Relaxed structures: VMo2TaS8

One point defect at a time was put into VMo2TaS8: S vacancy (site 1 of 4); S vacancy (site 4 of 4); Ta-on-Mo antisite. The perfect cell has 36 atoms. Its lattice was held, and the atoms relaxed.

VMo2TaS8 (P-6m2), spin-polarized, relaxed in rVV10:
{"group": "P-6m2", "cell": {"a": 3.255, "c": 24.541}, "sites": [["Mo", "2i", "2/3", "1/3", 0.2528], ["S", "2g", 0, 0, 0.1891], ["S", "2g", 0, 0, 0.3164], ["S", "2i", "2/3", "1/3", 0.0656], ["S", "2i", "2/3", "1/3", 0.4396], ["Ta", "1a", 0, 0, 0], ["V", "1b", 0, 0, 0.5]]}

A neutral S vacancy (site 1 of 4) in VMo2TaS8 (P-6m2), 36-atom cell, spin-polarized, relaxed in rVV10:
{"group": "P31m", "cell": {"a": 5.639, "c": 24.541}, "sites": [["Mo", "1a", 0, 0, 0.2521], ["Mo", "1a", 0, 0, 0.7476], ["Mo", "2b", "1/3", "2/3", 0.252], ["Mo", "2b", "1/3", "2/3", 0.7477], ["S", "1a", 0, 0, 0.0636], ["S", "1a", 0, 0, 0.4396], ["S", "1a", 0, 0, 0.5605], ["S", "2b", "1/3", "2/3", 0.0664], ["S", "2b", "1/3", "2/3", 0.4396], ["S", "2b", "1/3", "2/3", 0.5605], ["S", "2b", "1/3", "2/3", 0.9341], ["S", "3c", 0, 0.6665, 0.3157], ["S", "3c", 0, 0.6665, 0.684], ["S", "3c", 0, 0.6671, 0.8114], ["S", "3c", 0, 0.6671, 0.1884], ["Ta", "3c", 0, 0.662, 0.0009], ["V", "3c", 0, 0.6667, 0.5001]]}

A neutral S vacancy (site 4 of 4) in VMo2TaS8 (P-6m2), 36-atom cell, spin-polarized, relaxed in rVV10:
{"group": "P31m", "cell": {"a": 5.639, "c": 24.541}, "sites": [["Mo", "1a", 0, 0, 0.2533], ["Mo", "1a", 0, 0, 0.7501], ["Mo", "2b", "1/3", "2/3", 0.2536], ["Mo", "2b", "1/3", "2/3", 0.7498], ["S", "1a", 0, 0, 0.0673], ["S", "1a", 0, 0, 0.5019], ["S", "1a", 0, 0, 0.9362], ["S", "2b", "1/3", "2/3", 0.0673], ["S", "2b", "1/3", "2/3", 0.4371], ["S", "2b", "1/3", "2/3", 0.5664], ["S", "2b", "1/3", "2/3", 0.9362], ["S", "3c", 0, 0.6663, 0.8136], ["S", "3c", 0, 0.6663, 0.1898], ["S", "3c", 0, 0.6675, 0.3171], ["S", "3c", 0, 0.6675, 0.6863], ["Ta", "3c", 0, 0.6667, 0.0018], ["V", "3c", 0, 0.5951, 0.5017]]}

A neutral Ta-on-Mo antisite in VMo2TaS8 (P-6m2), 36-atom cell, spin-polarized, relaxed in rVV10:
{"group": "P31m", "cell": {"a": 5.639, "c": 24.541}, "sites": [["Mo", "1a", 0, 0, 0.2528], ["Mo", "2b", "1/3", "2/3", 0.2528], ["Mo", "2b", "1/3", "2/3", 0.7471], ["S", "1a", 0, 0, 0.0656], ["S", "1a", 0, 0, 0.4395], ["S", "1a", 0, 0, 0.5604], ["S", "1a", 0, 0, 0.9344], ["S", "2b", "1/3", "2/3", 0.0656], ["S", "2b", "1/3", "2/3", 0.4396], ["S", "2b", "1/3", "2/3", 0.5604], ["S", "2b", "1/3", "2/3", 0.9344], ["S", "3c", 0, 0.6615, 0.8113], ["S", "3c", 0, 0.6617, 0.6832], ["S", "3c", 0, 0.6667, 0.1892], ["S", "3c", 0, 0.6667, 0.3165], ["Ta", "1a", 0, 0, 0.7472], ["Ta", "3c", 0, 0.6667, 0.9999], ["V", "3c", 0, 0.6668, 0.5]]}
